Crystal record: Nd8Co4O17 (C2)

The starting structure is that of La8Ni4O17 (C2), with La replaced by Nd, and Ni replaced by Co.

VASP relaxed the atoms and the lattice in PBE+U, with PBE PAW potentials (O, Co, Nd_3), a 520 eV cutoff, Gaussian smearing of 0.05 eV, U = 3.32 eV on Co d and 3×3×4 k-points along the computed cell's own vectors. r2SCAN was run once at that geometry, with no U, from the same starting spins. The spins are collinear and spin–orbit coupling is left out, so no moment has an orbital part. An atom's moment is the part within a sphere round it, so the atoms' moments needn't add up to the cell's. In a test, such moments on V to Ni lay typically 0.2 to 0.4 μB from measured ordered moments. In a test, a search of spin orders like the one below ended with antiparallel spins for three in four known antiferromagnets, and with parallel ones for seven in eight ferromagnets.

Computing times, on virtual CPUs of a shared server
Method | k-points | Work | Runs | Total CPU time
PBE+U (VASP) | 3×3×4 | 1 cell of 29 atoms, relaxed | 11 | 39 h
r2SCAN (VASP) | 3×3×4 | 1 cell of 29 atoms, fixed geometry | 1 | 9.9 h
A total includes any relaxation, mostly from another method's geometry, and further runs for band edges, spin states, other properties or references, whose cells and meshes can differ.

The 4f electrons of Nd are frozen in the core, as in Nd³⁺, so no computed moment includes theirs. By Hund's rules the free ion has 3.27 μB, from spin and orbit together, and a crystal's field can lower that. The PBE+U formation energy is against the pure elements, each relaxed by the same method but with no U on Co. It includes the fitted corrections of Wang et al. (2021) that the Materials Project uses: −0.687 eV for each O and −1.638 eV for each Co. In a test on known compounds, such values lay typically 0.05 eV per atom from measured enthalpies, and over 0.18 in one case of ten. It doesn't show whether the crystal is stable against other compounds.

The crystal is monoclinic (C2). Its 29-atom cell in extended XYZ format, in Å:
29
Lattice="5.5746 -5.3593 -0.0104 5.5746 5.3593 -0.0104 -2.8304 0 6.276" pbc="T T T"
O 4.18 3.952 6.117
O 2.432 2.347 2.124
O 5.573 -0.067 2.157
O 5.777 -2.603 4.025
O 4.148 1.328 6.163
O 4.111 -4.069 0.408
O 4.159 4.057 3.128
O 6.996 -1.433 0.011
O 4.208 -4.069 5.847
O 0.496 0.151 2.081
O 7.823 0.151 4.174
O 5.887 2.347 4.131
O 4.139 3.952 0.139
O 1.323 -1.433 6.245
O 4.171 1.328 0.092
O 2.745 -0.067 4.098
O 2.541 -2.603 2.231
Co 5.575 5.355 -0.01
Co 5.575 -0.035 -0.01
Co 8.352 2.6 0.042
Co -0.033 2.6 6.214
Nd 5.578 2.717 1.803
Nd 2.741 2.717 4.452
Nd 5.709 -2.761 1.746
Nd 2.776 -0.046 1.742
Nd 0.074 -0.127 4.438
Nd 2.61 -2.761 4.51
Nd 5.543 -0.046 4.513
Nd 8.244 -0.127 1.817

Spin moments in μB, without the 4f electrons of Nd, in the same order of atoms:
PBE+U: 0.00 0.06 0.03 0.06 0.02 0.02 0.00 0.01 0.02 0.02 0.02 0.06 0.00 0.01 0.02 0.03 0.06 2.56 2.54 2.15 2.15 0.01 0.01 0.01 0.00 0.01 0.01 0.00 0.01
r2SCAN: 0.03 0.07 0.04 0.07 0.06 0.06 0.00 0.04 0.06 0.04 0.04 0.07 0.03 0.04 0.06 0.04 0.07 2.49 2.47 2.06 2.06 0.00 0.00 0.01 0.00 0.00 0.01 0.00 0.00

Net spin moment of the 29-atom cell, without the 4f electrons of Nd: PBE+U gives 10.00 μB, r2SCAN gives 10.00 μB
Formation energy: PBE+U gives −2.962 eV/atom
Volume: PBE+U gives 12.92 Å³ per atom

In PBE+U the state given has parallel spins, and a gap at the computed k-points. Its spins started with sizes of 4 μB on Co. The crystal was first relaxed from a start with parallel spins, and two other patterns of signs were then tried at that geometry. The first state is the one given. The nearest other had antiparallel spins that don't cancel, with a net moment of 4.00 μB for this cell, and lay 51 meV per atom of Co above it. An order that wasn't tried may lie lower. The relaxation kept the symmetry of the atoms and their starting spins. Any distortions of under 0.02 Å were then averaged out.